MgZn4O5 (P63mc)

This crystal was built from MgZn4O5 (P3m1) by rearranging the Mg and Zn atoms into a pattern of space group P63mc.

VASP relaxed the cell in PBEsol, with PBE PAW potentials (O, Mg, Zn), a 520 eV cutoff, Gaussian smearing of 0.02 eV. That geometry also served for the hybrid HSE06@PBE (GPAW). A copy was also relaxed with the machine-learned potential MACE-MPA-0.

Computing times, on virtual CPUs of a shared server
Method | k-points | One run
PBEsol (VASP) | 8×8×1 | not given
HSE06@PBE (GPAW) | 4×4×1 | 11 min on 6 CPUs
MACE-MPA-0 | n/a | under 1 s on 1 CPU
One run is the wall time to compute the 20-atom cell from scratch, at fixed geometry with those k-points, plus any analysis of its bands, orbitals and charges, which differs between methods.

Band gap (eV): PBEsol gives 1.00, HSE06@PBE gives 2.89
Formation energy (eV/atom): PBEsol gives −1.734, MACE-MPA-0 gives −1.811
Volume per atom (Å³): PBEsol gives 11.86, MACE-MPA-0 gives 12.36
Bulk modulus (GPa): MACE-MPA-0 gives 129
Harmonic-mean electron mass (m_e): PBEsol gives 0.186
Harmonic-mean hole mass (m_e): PBEsol gives 0.83

In PBEsol the gap is direct; the valence edge is mainly O p and Zn d; the conduction edge is mainly Zn s and O s.

At 0 K, MACE-MPA-0 finds no imaginary vibration in a supercell of 80 atoms.

The crystal is hexagonal (P63mc). Its primitive cell in POSCAR format:
MgZn4O5
1.0
-1.6242 2.8132 0
-1.6242 -2.8132 0
0 0 25.9553
O Mg Zn
10 2 8
Direct
0 0 0.9001
0 0 0.7014
0 0 0.5003
0 0 0.3
0 0 0.1006
0.3333 0.6667 0.8
0.3333 0.6667 0.6006
0.3333 0.6667 0.4001
0.3333 0.6667 0.2014
0.3333 0.6667 0.0003
0.3333 0.6667 0.2778
0 0 0.7778
0.3333 0.6667 0.0768
0 0 0.9766
0 0 0.5768
0 0 0.3762
0 0 0.1769
0.3333 0.6667 0.8762
0.3333 0.6667 0.6769
0.3333 0.6667 0.4766

Mg has 4 O at 1.96 to 1.98 Å; Zn has 4 O at 1.97 to 1.99 Å.